Trigonal Mo2Se3Te from first principles

This crystal was built from Mo2Se3Te (P3m1; itself made from MoSe2 by substitution) by rearranging the Se and Te atoms into a pattern of space group P-3m1.

How was it computed?
The geometry is from PBE+D3(BJ) (VASP, 450 eV cutoff) under symmetry constraints. Single-point runs followed with the hybrid HSE06@PBE (GPAW). Values from the machine-learned potential PET-OMat-S+D3(BJ) follow a separate relaxation.

Computing times, on virtual CPUs of a shared server
Method | k-points | One run
PBE+D3(BJ) (VASP) | 9×9×1 | not given
GLLB-SC (GPAW) | 9×9×1 | 2.3 min on 2 CPUs
HSE06@PBE (GPAW) | 5×5×1 | 1.8 min on 4 CPUs
PET-OMat-S+D3(BJ) | n/a | under 1 s on 1 CPU
One run is the wall time to compute the 12-atom cell from scratch, at fixed geometry with those k-points, plus any analysis of its bands, orbitals and charges, which differs between methods.

Spin-orbit coupling is left out of the properties listed below, though the crystal holds Te.

Where are the atoms?
The crystal is trigonal (P-3m1). Its primitive cell in POSCAR format:
Mo2Se3Te
1.0
3.3313 0 0
-1.6657 2.885 0
0 0 25.9636
Se Te Mo
6 2 4
Direct
0.6667 0.3333 0.1921
0.3333 0.6667 0.3079
0.6667 0.3333 0.0644
0.6667 0.3333 0.551
0.3333 0.6667 0.4356
0.3333 0.6667 0.949
0.6667 0.3333 0.6873
0.3333 0.6667 0.8127
0.6667 0.3333 0.3717
0.6667 0.3333 0.8857
0.3333 0.6667 0.1283
0.3333 0.6667 0.6143

What does the calculation predict?
Band gap (eV): PBE+D3(BJ) gives 0.43, HSE06@PBE gives 0.83
Formation energy (eV/atom): PBE+D3(BJ) gives −0.556, PET-OMat-S+D3(BJ) gives −0.563
Volume per atom (Å³): PBE+D3(BJ) gives 20.79, PET-OMat-S+D3(BJ) gives 20.86
Bulk modulus (GPa): PBE+D3(BJ) gives 54, PET-OMat-S+D3(BJ) gives 53

In PBE+D3(BJ) the gap is indirect; the valence edge is mainly Mo d and Se p; the conduction edge is mainly Mo d.

What is known of its stability?
At 0 K, PET-OMat-S+D3(BJ) finds no imaginary vibration in a supercell of 48 atoms.